Relaxed structures: PtSSe

In PtSSe, one S atom in 12 was replaced by Br or Sb. All runs used one cell of 36 atoms, in which the atoms and the lattice relaxed.

PtSSe (C2/m), relaxed in PBE+D3(BJ):
{"group": "C2/m", "cell": {"a": 11.528, "b": 3.671, "c": 6.343, "beta": 122.72}, "sites": [["Pt", "2a", 0, 0, 0], ["Pt", "2d", 0, 0.5, 0.5], ["S", "4i", 0.1175, 0.5, 0.2844], ["Se", "4i", 0.1404, 0, 0.8027]]}

Br substituting for S in PtSSe (C2/m), 1 in 12, relaxed in PBE+D3(BJ):
36
Lattice="-2.7337 -5.5236 -5.1719 2.7337 -5.5236 5.1719 -11.5852 0 0.8101" pbc="T T T"
Pt -2.755 -5.524 -5.16
Se -4.974 -5.524 -3.951
S -8.061 -5.524 -3.309
Pt -4.27 -7.362 -2.381
Pt -4.27 -3.686 -2.381
Pt -10.05 -5.524 -1.976
S -6.273 -7.339 -1.065
S -6.273 -3.708 -1.065
Se -3.587 -9.212 -0.812
Se -3.572 -5.524 -0.811
Se -3.587 -1.835 -0.812
S -12.063 -9.2 -0.672
S -12.049 -5.524 -0.671
S -12.063 -1.847 -0.672
Se -9.346 -7.361 -0.403
Se -9.346 -3.686 -0.403
Pt -5.807 -9.152 0.43
Pt -5.778 -5.524 0.429
Pt -5.807 -1.895 0.43
Pt -11.557 -7.367 0.811
Pt -11.557 -3.68 0.811
Se -2.191 -7.375 1.191
Se -2.191 -3.672 1.191
S 0.477 -9.213 1.497
S 0.539 -5.524 1.48
S 0.477 -1.834 1.497
Se -8.013 -9.191 1.645
Se -8.014 -5.524 1.64
Se -8.013 -1.856 1.645
S -5.296 -7.361 1.918
S -5.296 -3.687 1.918
Pt -1.452 -5.524 2.712
Pt -7.311 -7.358 3.215
Pt -7.311 -3.689 3.215
Br -3.757 -5.524 3.876
Se -6.664 -5.524 4.805

Sb substituting for S in PtSSe (C2/m), 1 in 12, relaxed in PBE+D3(BJ):
36
Lattice="-2.6744 -5.5438 -5.1383 2.6744 -5.5438 5.1383 -11.523 0 0.9043" pbc="T T T"
Pt -2.713 -5.544 -5.118
Se -4.934 -5.544 -3.908
S -7.989 -5.544 -3.286
Pt -4.246 -7.389 -2.353
Pt -4.246 -3.699 -2.353
Pt -9.95 -5.544 -1.894
S -6.233 -7.351 -1.002
S -6.233 -3.736 -1.002
Se -3.625 -9.273 -0.81
Se -3.537 -5.544 -0.796
Se -3.625 -1.815 -0.81
S -11.998 -9.241 -0.584
S -11.952 -5.544 -0.586
S -11.998 -1.847 -0.584
Se -9.274 -7.386 -0.316
Se -9.274 -3.701 -0.316
Pt -5.786 -9.188 0.458
Pt -5.721 -5.544 0.504
Pt -5.786 -1.899 0.458
Pt -11.488 -7.396 0.892
Pt -11.488 -3.692 0.892
Se -2.188 -7.403 1.171
Se -2.188 -3.685 1.171
S 0.599 -5.544 1.438
S 0.452 -9.246 1.493
S 0.452 -1.842 1.493
Se -7.949 -9.205 1.716
Se -7.953 -5.544 1.705
Se -7.949 -1.882 1.716
S -5.22 -7.292 2.077
S -5.22 -3.796 2.077
Pt -1.525 -5.544 2.688
Pt -7.283 -7.369 3.299
Pt -7.283 -3.718 3.299
Sb -3.854 -5.544 3.876
Se -6.649 -5.544 4.888
